Relaxed structures: Ge5SiN8

The amount of C in Ge5SiN8 was varied, by putting it in place of one N atom (next to 4 Ge) in cells of 56 and 14 atoms. In each cell the atoms and the lattice relaxed.

C substituting for N (next to 4 Ge) in Ge5SiN8 (F-43m), 3.12% C, spin-polarized, relaxed in PBEsol (GPAW):
{"group": "R3m", "cell": {"a": 11.557, "c": 14.21}, "sites": [["C", "3a", 0, 0, 0.6324], ["Ge", "3a", 0, 0, 0.4983], ["Ge", "3a", 0, 0, 0.8759], ["Ge", "9b", 0.0833, 0.1666, 0.042], ["Ge", "9b", 0.1662, 0.0831, 0.7097], ["Ge", "9b", 0.167, 0.3341, 0.8338], ["Ge", "9b", 0.167, 0.3341, 0.2081], ["Ge", "18c", 0.0834, 0.4165, 0.0412], ["N", "3a", 0, 0, 0.1216], ["N", "9b", 0.0001, 0.5001, 0.6332], ["N", "9b", 0.0784, 0.1569, 0.7912], ["N", "9b", 0.0859, 0.1719, 0.2925], ["N", "9b", 0.1616, 0.0808, 0.9602], ["N", "9b", 0.1667, 0.3334, 0.4543], ["N", "9b", 0.1784, 0.0892, 0.454], ["N", "18c", 0.0111, 0.2556, 0.1222], ["N", "18c", 0.0843, 0.4133, 0.2924], ["Si", "3a", 0, 0, 0.2499], ["Si", "9b", 0.167, 0.3341, "7/12"]]}
